Relaxed structures: ZrTiN2

In ZrTiN2, one Ti atom in 7 was replaced by Fe or Sn. All runs used one cell of 28 atoms, in which the atoms and the lattice relaxed.

Fe substituting for Ti in ZrTiN2 (R-3m), 1 in 7, spin-polarized, relaxed in PBE (VASP):
{"group": "R-3", "cell": {"a": 8.346, "c": 15.19}, "sites": [["Fe", "3a", 0, 0, 0], ["N", "6c", 0, 0, 0.2544], ["N", "18f", 0.0491, 0.8107, 0.4121], ["N", "18f", 0.052, 0.8035, 0.9205], ["Ti", "18f", 0.0483, 0.8093, 0.6681], ["Zr", "3b", 0, 0, 0.5], ["Zr", "18f", 0.0513, 0.8157, 0.163]]}
